Relaxed structures: Pt3Zn3As2

In Pt3Zn3As2, every Pt atom was replaced by Co, Pd or Au. Each began in the structure of Pt3Zn3As2, and the atoms and the lattice relaxed within its symmetry.

Co3Zn3As2 (Pmm2), held on the lattice of Pt3Zn3As2, spin-polarized, relaxed in PBEsol (VASP):
{"group": "Pmm2", "cell": {"a": 4.727, "b": 5.797, "c": 4.478}, "sites": [["As", "1a", 0, 0, 0.4679], ["As", "1d", 0.5, 0.5, 0.6548], ["Co", "1c", 0.5, 0, 0.6439], ["Co", "2g", 0, 0.2962, 0.8281], ["Zn", "1b", 0, 0.5, 0.3152], ["Zn", "2h", 0.5, 0.2197, 0.1311]]}
